Computed properties of Ba2FeSbO6 (Fm-3m)

Ba2FeSbO6 was modelled from Ba2NiSbO6 (Fm-3m) by replacing Ni by Fe.

Our DFT code relaxed the cell in r2SCAN, with our DFT code's soft PAW datasets, plane waves to 500 eV, Gaussian smearing of 0.1 eV. A copy was also relaxed with the hybrid HSE06 (our DFT code) and PBEsol (our DFT code).

Computing times, on virtual CPUs of a shared AMD EPYC server
Method | k-points | One run
r2SCAN (our DFT code) | 7×7×7 | 57 s on 1 CPU
r2SCAN (VASP) | 7×7×7 | not given
PBEsol (our DFT code) | 7×7×7 | 38 s on 1 CPU
SCAN (VASP) | 7×7×7 | not given
r2SCAN-L (VASP) | 7×7×7 | not given
HSE06 (our DFT code) | 7×7×7 | 29 s on 12 CPUs
HSE06 (VASP) | 6×6×6 | not given
PBEsol+DMFT (w2dynamics) | 12×12×12 | not given
One run is the wall time to compute the 10-atom cell from scratch, at fixed geometry with those k-points, plus any analysis of its bands, orbitals and charges, which differs between methods. HSE06 (VASP) takes its exact exchange from every second k-point along each axis. DMFT's k-points and times are for primitive cells, which can have fewer atoms, and one run covers its bands and all the iterations of its loop.

Spin-orbit coupling is left out of the properties listed below, though the crystal holds Sb. Bulk Ba2FeSbO6 was computed with parallel spins. At its relaxed geometry under PBEsol, the lower of two antiparallel starts ends about 120 meV per magnetic atom lower, so the moment, gap and stability given are not the ground state's.

{"space_group": "Fm-3m (No. 225)", "abc_angstrom": [8.111, 8.111, 8.111], "angles": [90, 90, 90], "sites": [["O", "24e", 0, 0, 0.253], ["Fe", "4a", 0, 0, 0], ["Sb", "4b", 0, 0, 0.5], ["Ba", "8c", 0.25, 0.25, 0.25]]}

At 0 K, r2SCAN finds no imaginary vibration at the zone centre.

Band gap (eV): r2SCAN gives 1.41, HSE06 gives 2.95, PBEsol gives 0.38
Formation energy (eV/atom): r2SCAN gives −2.352, HSE06 gives −2.220, PBEsol gives −2.125
Spin moment per atom (μB): r2SCAN gives 0.50, HSE06 gives 0.50, PBEsol gives 0.50
Volume per atom (Å³): r2SCAN gives 13.34, HSE06 gives 13.22, PBEsol gives 13.19
Bulk modulus (GPa): HSE06 gives 158, PBEsol gives 151
Harmonic-mean electron mass (m_e): r2SCAN gives 0.599, HSE06 gives 0.579, PBEsol gives 0.567

In r2SCAN the valence edge is mainly O p and Fe d; the conduction edge is mainly Fe d. Dynamical mean-field theory (PBEsol+DMFT in w2dynamics; U = 7.2 eV and J = 0.82 eV on Fe d; a static U of 8 eV on O p and 2 eV on Sb p) describes the paramagnet at 600 K. Such results depend on U and J, and a gap is typically 0.6 eV off. The paramagnet is an insulator, whose gap is set by a wide band with few states. It has a gap of about 3.0 eV and unscreened d moments of up to 4.7 μB.